Relaxed structures: HfNi3Ge2

One point defect at a time was put into HfNi3Ge2: Hf-on-Ni antisite (14-fold site); Ge-on-Ni antisite (11-fold site); Hf vacancy. The perfect cell has 36 atoms. Its lattice was held, and the atoms relaxed.

HfNi3Ge2 (P63/mmc), relaxed in r2SCAN+rVV10:
{"group": "P6_3/mmc", "cell": {"a": 4.032, "c": 11.237}, "sites": [["Ge", "4f", "1/3", "2/3", 0.5922], ["Hf", "2b", 0, 0, 0.25], ["Ni", "2a", 0, 0, 0], ["Ni", "4f", "1/3", "2/3", 0.128]]}

A neutral Hf-on-Ni antisite (14-fold site) in HfNi3Ge2 (P63/mmc), 36-atom cell, relaxed in r2SCAN:
{"group": "P-31m", "cell": {"a": 7.002, "c": 11.287}, "sites": [["Ge", "6k", 0, 0.335, 0.5926], ["Ge", "6k", 0, 0.3485, 0.8975], ["Hf", "1a", 0, 0, 0], ["Hf", "2e", 0, 0, 0.2593], ["Hf", "4h", "1/3", "2/3", 0.2539], ["Ni", "1b", 0, 0, 0.5], ["Ni", "2c", "1/3", "2/3", 0], ["Ni", "2d", "1/3", "2/3", 0.5], ["Ni", "6k", 0, 0.327, 0.1311], ["Ni", "6k", 0, 0.3322, 0.3761]]}

A neutral Hf-on-Ni antisite (14-fold site) in HfNi3Ge2 (P63/mmc), 36-atom cell, relaxed in PBEsol:
{"group": "P-31m", "cell": {"a": 6.989, "c": 11.203}, "sites": [["Ge", "6k", 0, 0.3349, 0.5937], ["Ge", "6k", 0, 0.3474, 0.8969], ["Hf", "1a", 0, 0, 0], ["Hf", "2e", 0, 0, 0.2585], ["Hf", "4h", "1/3", "2/3", 0.2537], ["Ni", "1b", 0, 0, 0.5], ["Ni", "2c", "1/3", "2/3", 0], ["Ni", "2d", "1/3", "2/3", 0.5], ["Ni", "6k", 0, 0.3282, 0.1312], ["Ni", "6k", 0, 0.3323, 0.3754]]}

A neutral Hf-on-Ni antisite (14-fold site) in HfNi3Ge2 (P63/mmc), 36-atom cell, relaxed in r2SCAN+rVV10:
{"group": "P-31m", "cell": {"a": 6.983, "c": 11.237}, "sites": [["Ge", "6k", 0, 0.3349, 0.5927], ["Ge", "6k", 0, 0.3485, 0.8976], ["Hf", "1a", 0, 0, 0], ["Hf", "2e", 0, 0, 0.2591], ["Hf", "4h", "1/3", "2/3", 0.2539], ["Ni", "1b", 0, 0, 0.5], ["Ni", "2c", "1/3", "2/3", 0], ["Ni", "2d", "1/3", "2/3", 0.5], ["Ni", "6k", 0, 0.3271, 0.1311], ["Ni", "6k", 0, 0.3323, 0.3758]]}

A neutral Ge-on-Ni antisite (11-fold site) in HfNi3Ge2 (P63/mmc), 36-atom cell, relaxed in r2SCAN:
{"group": "P31m", "cell": {"a": 7.002, "c": 11.287}, "sites": [["Ge", "1a", 0, 0, 0.1476], ["Ge", "1a", 0, 0, 0.5933], ["Ge", "1a", 0, 0, 0.8831], ["Ge", "2b", "1/3", "2/3", 0.5919], ["Ge", "2b", "1/3", "2/3", 0.9051], ["Ge", "3c", 0, 0.3299, 0.4099], ["Ge", "3c", 0, 0.3528, 0.0841], ["Hf", "3c", 0, 0.6516, 0.2545], ["Hf", "3c", 0, 0.6586, 0.7501], ["Ni", "1a", 0, 0, 0.3653], ["Ni", "2b", "1/3", "2/3", 0.1283], ["Ni", "2b", "1/3", "2/3", 0.3768], ["Ni", "3c", 0, 0.3306, 0.629], ["Ni", "3c", 0, 0.3318, 0.8688], ["Ni", "3c", 0, 0.6737, 0.5028], ["Ni", "3c", 0, 0.701, 0.003]]}

A neutral Ge-on-Ni antisite (11-fold site) in HfNi3Ge2 (P63/mmc), 36-atom cell, relaxed in PBEsol:
{"group": "P31m", "cell": {"a": 6.989, "c": 11.203}, "sites": [["Ge", "1a", 0, 0, 0.1477], ["Ge", "1a", 0, 0, 0.5948], ["Ge", "1a", 0, 0, 0.8838], ["Ge", "2b", "1/3", "2/3", 0.593], ["Ge", "2b", "1/3", "2/3", 0.9037], ["Ge", "3c", 0, 0.3308, 0.4088], ["Ge", "3c", 0, 0.3517, 0.0855], ["Hf", "3c", 0, 0.6535, 0.2542], ["Hf", "3c", 0, 0.6593, 0.7499], ["Ni", "1a", 0, 0, 0.3682], ["Ni", "2b", "1/3", "2/3", 0.1285], ["Ni", "2b", "1/3", "2/3", 0.3758], ["Ni", "3c", 0, 0.3308, 0.6296], ["Ni", "3c", 0, 0.3317, 0.869], ["Ni", "3c", 0, 0.6726, 0.5027], ["Ni", "3c", 0, 0.6959, 0.0016]]}

A neutral Ge-on-Ni antisite (11-fold site) in HfNi3Ge2 (P63/mmc), 36-atom cell, relaxed in r2SCAN+rVV10:
{"group": "P31m", "cell": {"a": 6.983, "c": 11.237}, "sites": [["Ge", "1a", 0, 0, 0.1474], ["Ge", "1a", 0, 0, 0.5935], ["Ge", "1a", 0, 0, 0.8837], ["Ge", "2b", "1/3", "2/3", 0.592], ["Ge", "2b", "1/3", "2/3", 0.9051], ["Ge", "3c", 0, 0.3302, 0.4099], ["Ge", "3c", 0, 0.352, 0.0846], ["Hf", "3c", 0, 0.6522, 0.2543], ["Hf", "3c", 0, 0.659, 0.7499], ["Ni", "1a", 0, 0, 0.3663], ["Ni", "2b", "1/3", "2/3", 0.1283], ["Ni", "2b", "1/3", "2/3", 0.3764], ["Ni", "3c", 0, 0.3307, 0.6292], ["Ni", "3c", 0, 0.3319, 0.8689], ["Ni", "3c", 0, 0.6728, 0.5027], ["Ni", "3c", 0, 0.6982, 0.0022]]}

A neutral Hf vacancy in HfNi3Ge2 (P63/mmc), 36-atom cell, relaxed in r2SCAN:
{"group": "P-62m", "cell": {"a": 7.002, "c": 11.287}, "sites": [["Ge", "6i", 0, 0.335, 0.3447], ["Ge", "6i", 0, 0.6814, 0.1462], ["Hf", "1b", 0, 0, 0.5], ["Hf", "2c", "1/3", "2/3", 0], ["Hf", "2d", "1/3", "2/3", 0.5], ["Ni", "2e", 0, 0, 0.2478], ["Ni", "4h", "1/3", "2/3", 0.2466], ["Ni", "6i", 0, 0.344, 0.1269], ["Ni", "6i", 0, 0.6679, 0.3686]]}

A neutral Hf vacancy in HfNi3Ge2 (P63/mmc), 36-atom cell, relaxed in PBEsol:
{"group": "P-62m", "cell": {"a": 6.989, "c": 11.203}, "sites": [["Ge", "6i", 0, 0.3354, 0.3443], ["Ge", "6i", 0, 0.682, 0.1457], ["Hf", "1b", 0, 0, 0.5], ["Hf", "2c", "1/3", "2/3", 0], ["Hf", "2d", "1/3", "2/3", 0.5], ["Ni", "2e", 0, 0, 0.2488], ["Ni", "4h", "1/3", "2/3", 0.2472], ["Ni", "6i", 0, 0.3444, 0.1252], ["Ni", "6i", 0, 0.6683, 0.3718]]}

A neutral Hf vacancy in HfNi3Ge2 (P63/mmc), 36-atom cell, relaxed in r2SCAN+rVV10:
{"group": "P-62m", "cell": {"a": 6.983, "c": 11.237}, "sites": [["Ge", "6i", 0, 0.3349, 0.3447], ["Ge", "6i", 0, 0.6817, 0.1458], ["Hf", "1b", 0, 0, 0.5], ["Hf", "2c", "1/3", "2/3", 0], ["Hf", "2d", "1/3", "2/3", 0.5], ["Ni", "2e", 0, 0, 0.2475], ["Ni", "4h", "1/3", "2/3", 0.2465], ["Ni", "6i", 0, 0.3439, 0.1264], ["Ni", "6i", 0, 0.6679, 0.3687]]}
